Relaxed structures: Ru2Ge3

Biaxial strain was applied to Ru2Ge3 in the (001) plane. Positive strain is tensile. The atoms and the rest of the lattice relaxed, so that the only stress is the imposed one.

Ru2Ge3 (P-4c2), relaxed in LDA (VASP):
{"group": "P-4c2", "cell": {"a": 5.679, "c": 9.179}, "sites": [["Ge", "4f", 0.1728, 0.1728, 0.75], ["Ge", "8j", 0.2176, 0.3493, 0.0853], ["Ru", "2b", 0.5, 0.5, 0.25], ["Ru", "2c", 0, 0, 0], ["Ru", "4i", 0, 0.5, 0.3754]]}

Ru2Ge3 (P-4c2), -0.75% biaxial strain in the (001) plane, relaxed in r2SCAN (VASP):
{"group": "P-4c2", "cell": {"a": 5.696, "c": 9.337}, "sites": [["Ge", "4f", 0.1731, 0.1731, 0.75], ["Ge", "8j", 0.218, 0.3494, 0.0856], ["Ru", "2b", 0.5, 0.5, 0.25], ["Ru", "2c", 0, 0, 0], ["Ru", "4i", 0, 0.5, 0.3773]]}

Ru2Ge3 (P-4c2), -0.75% biaxial strain in the (001) plane, relaxed in LDA (VASP):
{"group": "P-4c2", "cell": {"a": 5.637, "c": 9.243}, "sites": [["Ge", "4f", 0.1725, 0.1725, 0.75], ["Ge", "8j", 0.218, 0.3502, 0.085], ["Ru", "2b", 0.5, 0.5, 0.25], ["Ru", "2c", 0, 0, 0], ["Ru", "4i", 0, 0.5, 0.3763]]}

Ru2Ge3 (P-4c2), +0.75% biaxial strain in the (001) plane, relaxed in r2SCAN (VASP):
{"group": "P-4c2", "cell": {"a": 5.782, "c": 9.216}, "sites": [["Ge", "4f", 0.1737, 0.1737, 0.75], ["Ge", "8j", 0.2172, 0.3475, 0.086], ["Ru", "2b", 0.5, 0.5, 0.25], ["Ru", "2c", 0, 0, 0], ["Ru", "4i", 0, 0.5, 0.3757]]}

Ru2Ge3 (P-4c2), +0.75% biaxial strain in the (001) plane, relaxed in LDA (VASP):
{"group": "P-4c2", "cell": {"a": 5.722, "c": 9.117}, "sites": [["Ge", "4f", 0.1731, 0.1731, 0.75], ["Ge", "8j", 0.2172, 0.3484, 0.0855], ["Ru", "2b", 0.5, 0.5, 0.25], ["Ru", "2c", 0, 0, 0], ["Ru", "4i", 0, 0.5, 0.3745]]}

Ru2Ge3 (P-4c2), +1.5% biaxial strain in the (001) plane, relaxed in r2SCAN (VASP):
{"group": "P-4c2", "cell": {"a": 5.825, "c": 9.158}, "sites": [["Ge", "4f", 0.1739, 0.1739, 0.75], ["Ge", "8j", 0.2167, 0.3469, 0.0862], ["Ru", "2b", 0.5, 0.5, 0.25], ["Ru", "2c", 0, 0, 0], ["Ru", "4i", 0, 0.5, 0.3748]]}

Ru2Ge3 (P-4c2), +1.5% biaxial strain in the (001) plane, relaxed in LDA (VASP):
{"group": "P-4c2", "cell": {"a": 5.765, "c": 9.056}, "sites": [["Ge", "4f", 0.1735, 0.1735, 0.75], ["Ge", "8j", 0.2167, 0.3476, 0.0858], ["Ru", "2b", 0.5, 0.5, 0.25], ["Ru", "2c", 0, 0, 0], ["Ru", "4i", 0, 0.5, 0.3736]]}

Ru2Ge3 (P-4c2), +1.5% biaxial strain in the (001) plane, other dimensions held, relaxed in r2SCAN (VASP):
{"group": "P-4c2", "cell": {"a": 5.825, "c": 9.276}, "sites": [["Ge", "4f", 0.1745, 0.1745, 0.75], ["Ge", "8j", 0.2182, 0.3463, 0.0857], ["Ru", "2b", 0.5, 0.5, 0.25], ["Ru", "2c", 0, 0, 0], ["Ru", "4i", 0, 0.5, 0.3765]]}

Ru2Ge3 (P-4c2), +1.5% biaxial strain in the (001) plane, other dimensions held, relaxed in LDA (VASP):
{"group": "P-4c2", "cell": {"a": 5.765, "c": 9.179}, "sites": [["Ge", "4f", 0.1741, 0.1741, 0.75], ["Ge", "8j", 0.2181, 0.347, 0.0853], ["Ru", "2b", 0.5, 0.5, 0.25], ["Ru", "2c", 0, 0, 0], ["Ru", "4i", 0, 0.5, 0.3754]]}
